Tetragonal Sc2Pd2Ag from first principles

The starting structure is a calculated one from the Alexandria database (agm003014047).

Method
Structure relaxed by r2SCAN in our DFT code. Also run on that structure: the hybrid HSE06 (our DFT code). Relaxed separately: PBEsol (our DFT code).

Computing times, on virtual CPUs of a shared AMD EPYC server
Method | k-points | One run
r2SCAN (our DFT code) | 4×4×9 | 54 s on 1 CPU
r2SCAN (VASP) | 4×4×9 | not given
PBEsol (our DFT code) | 4×4×9 | 38 s on 1 CPU
r2SCAN+SOC (our DFT code) | 4×4×9 | 68 s on 2 CPUs
HSE06 (our DFT code) | 4×4×9 | 73 s on 6 CPUs
HISS (our DFT code) | 4×4×9 | 80 s on 6 CPUs
One run is the wall time to compute the 10-atom cell from scratch, at fixed geometry with those k-points, plus any analysis of its bands, orbitals and charges, which differs between methods.

HSE06 tends to make a metal's bands too wide and its moments too large, so a GGA is often nearer to measurement. The density of states is a broadened average over interpolated bands, and can be 20% or more from the value at the Fermi level itself.

Structure
The crystal is tetragonal (P4/mbm). Its primitive cell in JSON:
{"lattice_angstrom": [[7.412, 0.0, 0.0], [0.0, 7.412, 0.0], [0.0, 0.0, 3.3502]], "species": ["Sc", "Sc", "Sc", "Sc", "Pd", "Pd", "Pd", "Pd", "Ag", "Ag"], "fractional": [[0.1675, 0.6675, 0.0], [0.8325, 0.3325, 0.0], [0.3325, 0.1675, 0.0], [0.6675, 0.8325, 0.0], [0.3673, 0.8673, 0.5], [0.6327, 0.1327, 0.5], [0.1327, 0.3673, 0.5], [0.8673, 0.6327, 0.5], [0.0, 0.0, 0.5], [0.5, 0.5, 0.5]]}

Properties
Method | Formation energy (eV/atom) | Volume per atom (Å³) | Bulk modulus (GPa) | Density of states at E_F (states/eV per atom)
r2SCAN | −0.719 | 18.41 | n/a | 0.84
HSE06 | n/a | n/a | n/a | 0.73
PBEsol | −0.693 | 17.92 | 114 | 0.85

It has no band gap in r2SCAN. It has none in HSE06 or HISS either. With 6×6×12 k-points in place of 4×4×9, r2SCAN gives a density of states at E_F of 0.74 states/eV per atom.

Stability
At 0 K, PBEsol finds no imaginary vibration at the zone centre, though the machine-learned potential PET-OMAD-S finds it unstable, with imaginary vibration in a supercell of 40 atoms (down to 25i cm⁻¹).